Crystal record: Ho6Co2Sn (Immm)

The starting structure is Materials Project mp-1212234.

VASP relaxed the atoms and the lattice in PBE, with PBE PAW potentials (Co, Sn_d, Ho_3), a 520 eV cutoff, Gaussian smearing of 0.1 eV and 4×4×4 k-points along the computed cell's own vectors. The spins are collinear and spin–orbit coupling is left out, so no moment has an orbital part. An atom's moment is the part within a sphere round it, so the atoms' moments needn't add up to the cell's.

Computing times, on virtual CPUs of a shared Intel Xeon server
Method | k-points | Work | Runs | Total CPU time
PBE (VASP) | 4×4×4 | 1 cell of 18 atoms, relaxed | 5 | 8.9 h
A total includes any relaxation, mostly from another method's geometry, and further runs for band edges, spin states, other properties or references, whose cells and meshes can differ.

The 4f electrons of Ho are frozen in the core, as in Ho³⁺, so no computed moment includes theirs. By Hund's rules the free ion has 10 μB, from spin and orbit together, and a crystal's field can lower that. The PBE formation energy is against the pure elements, each relaxed by the same method, and has no fitted corrections. In a test on known compounds, such values lay typically 0.05 eV per atom from measured enthalpies, and over 0.18 in one case of ten. It doesn't show whether the crystal is stable against other compounds.

Net spin moment of the 18-atom cell, without the 4f electrons of Ho: PBE gives 0.00 μB
Formation energy: PBE gives −0.349 eV/atom
Volume: PBE gives 24.67 Å³ per atom

In PBE the state given has no atom with a moment of 0.1 μB or more, and no gap or one of under 0.1 eV. Its spins started with sizes of 2.5 μB on Co. The crystal was first relaxed from a start with parallel spins, and two other patterns of signs were then tried at that geometry. Both ended with much the same moments as the first. An order that wasn't tried may lie lower. The relaxation kept the symmetry of the atoms and their starting spins. Any distortions of under 0.02 Å were then averaged out.

The crystal is orthorhombic, Immm (No. 71), with a = 9.351 Å, b = 9.606 Å, c = 9.889 Å. These and the sites are of the conventional cell, and the computed one has 18 atoms.

Element | Site | Position | Spin moment in PBE, without the 4f electrons of Ho (μB)
Co | 4g | 0, 0.3428, 0 | 0.00
Co | 4j | 1/2, 0, 0.1136 | 0.00
Sn | 2c | 0, 0, 1/2 | 0.00
Sn | 2a | 0, 0, 0 | 0.00
Ho | 8l | 0, 0.2080, 0.2365 | 0.00
Ho | 8n | 0.2843, 0.1835, 0 | 0.00
Ho | 8m | 0.3131, 0, 0.3247 | 0.00